Relaxed structures: V2W3N5

One point defect at a time was put into V2W3N5: V vacancy; V-on-W antisite (site 2 of 2). The perfect cell has 40 atoms. Its lattice was held, and the atoms relaxed.

V2W3N5 (P-6m2), relaxed in r2SCAN:
{"group": "P-6m2", "cell": {"a": 2.812, "c": 13.941}, "sites": [["N", "1e", "2/3", "1/3", 0], ["N", "2i", "2/3", "1/3", 0.1892], ["N", "2i", "2/3", "1/3", 0.3912], ["V", "2g", 0, 0, 0.0932], ["W", "1b", 0, 0, 0.5], ["W", "2g", 0, 0, 0.2901]]}

V2W3N5 (P-6m2), relaxed in PBEsol:
{"group": "P-6m2", "cell": {"a": 2.8, "c": 13.864}, "sites": [["N", "1c", "1/3", "2/3", 0], ["N", "2h", "1/3", "2/3", 0.1884], ["N", "2h", "1/3", "2/3", 0.3915], ["V", "2g", 0, 0, 0.0934], ["W", "1b", 0, 0, 0.5], ["W", "2g", 0, 0, 0.2901]]}

A neutral V vacancy in V2W3N5 (P-6m2), 40-atom cell, relaxed in r2SCAN:
{"group": "P3m1", "cell": {"a": 5.625, "c": 13.941}, "sites": [["N", "1b", "1/3", "2/3", 0.0025], ["N", "1b", "1/3", "2/3", 0.1878], ["N", "1b", "1/3", "2/3", 0.3912], ["N", "1b", "1/3", "2/3", 0.6053], ["N", "1b", "1/3", "2/3", 0.8091], ["N", "3d", 0.3292, 0.1646, 0.3888], ["N", "3d", 0.3324, 0.1662, 0.8108], ["N", "3d", 0.3356, 0.1678, 0.6114], ["N", "3d", 0.3411, 0.1705, 0.1934], ["N", "3d", 0.3443, 0.1722, 0.9964], ["V", "1a", 0, 0, 0.9144], ["V", "3d", 0.502, 0.004, 0.0925], ["V", "3d", 0.5032, 0.0065, 0.9081], ["W", "1a", 0, 0, 0.2805], ["W", "1a", 0, 0, 0.491], ["W", "1a", 0, 0, 0.71], ["W", "3d", 0.5008, 0.0016, 0.2902], ["W", "3d", 0.5018, 0.0036, 0.7112], ["W", "3d", 0.5079, 0.0158, 0.5021]]}

A neutral V vacancy in V2W3N5 (P-6m2), 40-atom cell, relaxed in PBEsol:
{"group": "P3m1", "cell": {"a": 5.6, "c": 13.864}, "sites": [["N", "1b", "1/3", "2/3", 0.0025], ["N", "1b", "1/3", "2/3", 0.1869], ["N", "1b", "1/3", "2/3", 0.3916], ["N", "1b", "1/3", "2/3", 0.6049], ["N", "1b", "1/3", "2/3", 0.8099], ["N", "3d", 0.3296, 0.1648, 0.3903], ["N", "3d", 0.3324, 0.1662, 0.8117], ["N", "3d", 0.3349, 0.1674, 0.6096], ["N", "3d", 0.3409, 0.1704, 0.1925], ["N", "3d", 0.345, 0.1725, 0.9967], ["V", "1a", 0, 0, 0.9138], ["V", "3d", 0.5024, 0.0048, 0.0929], ["V", "3d", 0.5031, 0.0063, 0.9077], ["W", "1a", 0, 0, 0.2812], ["W", "1a", 0, 0, 0.4934], ["W", "1a", 0, 0, 0.7097], ["W", "3d", 0.5011, 0.0021, 0.2904], ["W", "3d", 0.5014, 0.0028, 0.7109], ["W", "3d", 0.5048, 0.0096, 0.5015]]}

A neutral V-on-W antisite (site 2 of 2) in V2W3N5 (P-6m2), 40-atom cell, relaxed in r2SCAN:
{"group": "P-6m2", "cell": {"a": 5.625, "c": 13.941}, "sites": [["N", "1c", "1/3", "2/3", 0], ["N", "2h", "1/3", "2/3", 0.1906], ["N", "2h", "1/3", "2/3", 0.3915], ["N", "3j", 0.333, 0.1665, 0], ["N", "6n", 0.3328, 0.1664, 0.1914], ["N", "6n", 0.3331, 0.1666, 0.3952], ["V", "1b", 0, 0, 0.5], ["V", "2g", 0, 0, 0.0942], ["V", "6n", 0.5002, 0.0004, 0.0938], ["W", "2g", 0, 0, 0.2944], ["W", "3k", 0.0108, 0.5054, 0.5], ["W", "6n", 0.5002, 0.0004, 0.2915]]}

A neutral V-on-W antisite (site 2 of 2) in V2W3N5 (P-6m2), 40-atom cell, relaxed in PBEsol:
{"group": "P-6m2", "cell": {"a": 5.6, "c": 13.864}, "sites": [["N", "1c", "1/3", "2/3", 0], ["N", "2h", "1/3", "2/3", 0.1902], ["N", "2h", "1/3", "2/3", 0.3946], ["N", "3j", 0.3332, 0.1666, 0], ["N", "6n", 0.3317, 0.1658, 0.3956], ["N", "6n", 0.333, 0.1665, 0.1905], ["V", "1b", 0, 0, 0.5], ["V", "2g", 0, 0, 0.0943], ["V", "6n", 0.5001, 0.0003, 0.094], ["W", "2g", 0, 0, 0.294], ["W", "3k", 0.0013, 0.5006, 0.5], ["W", "6n", 0.5005, 0.001, 0.292]]}
